Computed properties of NiAl2Cu3 (Pmmm)

This crystal was derived from CoPt2Cu3 (Pmmm; itself made from Cu by substitution) by replacing Co by Ni, then replacing Pt by Al.

Structure relaxed by PBEsol in the program VASP. Relaxed separately: the hybrid HSE06 (our DFT code), the machine-learned potential SevenNet-l3i5 and r2SCAN (our DFT code).

Computing times, on virtual CPUs of a shared AMD EPYC server
Method | k-points | One run
PBEsol (VASP) | 15×11×5 | not given
rMS-RPBEl (VASP) | 15×11×5 | not given
r2SCAN (our DFT code) | 15×11×5 | 28 s on 1 CPU
HSE06 (our DFT code) | 12×9×4 | 49 s on 4 CPUs
HSEsol (our DFT code) | 12×9×4 | 44 s on 4 CPUs
SevenNet-l3i5 | n/a | under 1 s on 1 CPU
PBEsol+DMFT (w2dynamics) | 14×14×6 | not given
One run is the wall time to compute the 6-atom cell from scratch, at fixed geometry with those k-points, plus any analysis of its bands, orbitals and charges, which differs between methods. DMFT's k-points and times are for primitive cells, which can have fewer atoms, and one run covers its bands and all the iterations of its loop.

The cell's proportions changed by 33% as it relaxed. The relaxed crystal lies within 0.1 Å of the higher symmetry P4/mmm. In a test of crystals so near a higher symmetry, about one in twenty had stopped over 1 meV per atom short of its minimum. The properties listed below are for a state with no moment on Ni. HSE06 tends to make a metal's bands too wide and its moments too large, so a GGA is often nearer to measurement. The density of states is a broadened average over interpolated bands, and can be 20% or more from the value at the Fermi level itself.

{"space_group": "Pmmm (No. 47)", "abc_angstrom": [2.908, 2.929, 8.412], "angles": [90, 90, 90], "sites": [["Ni", "1h", 0.5, 0.5, 0.5], ["Cu", "1a", 0, 0, 0], ["Cu", "2t", 0.5, 0.5, 0.1634], ["Al", "2q", 0, 0, 0.3338]]}

Property | PBEsol | HSE06 | SevenNet-l3i5 | r2SCAN
Formation energy (eV/atom) | −0.327 | −0.344 | −0.332 | −0.330
Volume per atom (Å³) | 11.94 | 12.25 | 12.33 | 11.98
Bulk modulus (GPa) | n/a | 140 | 137 | 159
Density of states at E_F (states/eV per atom) | 0.30 | 0.23 | n/a | 0.28
Shear modulus (GPa) | n/a | n/a | 33 | 64
Debye temperature from elasticity (K) | n/a | n/a | 322 | 441
Highest phonon at Γ (cm⁻¹) | n/a | 346 | 305 | 350

It has no band gap in PBEsol. It has none in HSE06 or HSEsol either. The force field EAM has no result, as it relaxes the crystal to another structure. Dynamical mean-field theory (PBEsol+DMFT in w2dynamics; U = 8.5 eV and J = 0.93 eV on Ni d) describes the paramagnet at 600 K. Such results depend on U and J. The paramagnet is a Fermi liquid. It has a mass enhancement of 1.0 and no large unscreened d moment.

At 0 K, PBEsol in our DFT code finds no imaginary vibration at the zone centre.